Trigonal Ba2CdB2O6 from first principles

Ba2CdB2O6 was derived from Ba2MgB2O6 (R-3m) by replacing Mg by Cd.

Method
r2SCAN: meta-GGA DFT (VASP), gave the structure
HSE06: hybrid DFT (VASP), at the r2SCAN geometry
PBEsol: plane-wave DFT (VASP), relaxed for itself

Computing times, on virtual CPUs of a shared Intel Xeon server
Method | k-points | One run
r2SCAN (VASP) | 7×7×7 | not given
r2SCAN (GPAW) | 7×7×7 | 10 min on 8 CPUs
PBEsol (VASP) | 7×7×7 | not given
r2SCAN+rVV10 (VASP) | 7×7×7 | not given
HSE06 (VASP) | 6×6×6 | not given
DD-r2SCANH (VASP) | 4×4×4 | not given
HSE06+BSE (VASP) | 5×5×5 | not given
One run is the wall time to compute the 11-atom cell from scratch, at fixed geometry with those k-points, plus any analysis of its bands, orbitals and charges, which differs between methods. HSE06 (VASP) takes its exact exchange from every second k-point along each axis. One run of DD-r2SCANH (VASP) leaves out the run for its permittivity. The time of a method with +BSE in its name includes its semilocal bands and screening, but not the run whose gap it borrows.

A machine-learned potential finds that this structure, once disturbed, distorts and gains at least 13 meV per atom.

Structure
The crystal is trigonal (R-3m). Its primitive cell in POSCAR format:
Ba2CdB2O6
1.0
2.7358 1.5795 5.7811
-2.7358 1.5795 5.7811
0 -3.159 5.7811
B O Cd Ba
2 6 1 2
Direct
0.4168 0.4168 0.4168
0.5832 0.5832 0.5832
0.7288 0.2898 0.7288
0.2712 0.7102 0.2712
0.7288 0.7288 0.2898
0.2712 0.2712 0.7102
0.2898 0.7288 0.7288
0.7102 0.2712 0.2712
0 0 0
0.2205 0.2205 0.2205
0.7795 0.7795 0.7795

Properties
Method | Band gap (eV) | Formation energy (eV/atom) | Volume per atom (Å³) | Harmonic-mean electron mass (m_e)
r2SCAN | 3.87 | −2.715 | 13.63 | 0.439
HSE06 | 4.99 | n/a | n/a | n/a
PBEsol | 3.15 | −2.538 | 13.37 | 0.425

In r2SCAN the gap is direct; the valence edge is mainly O p; the conduction edge is mainly Cd s and O s. The hybrid DD-r2SCANH in the program VASP disagrees on the band gap, giving 6.35 eV. Excitons were added by the Bethe-Salpeter equation (HSE06+BSE, in VASP), on PBEsol bands moved rigidly to the gap of HSE06. The equation's k-mesh and limited bands can put its refractive index 5% off, or 10% near the absorption edge. HSE06's gap is often 1 to 3 eV too narrow in a wide-gap crystal, and about 1 eV in a thin film, which puts the excitons too low by as much, and an index up to 15% too high. In HSE06+BSE, the mean refractive index at 589 nm is 1.93.

Experiment
A sample of this composition has been made, with a cell that fits C2/m (quoted by N'Faoui et al., 2019).

Stability
At 0 K, local-orbital vdW-DF-cx in the program SIESTA finds it unstable against strain.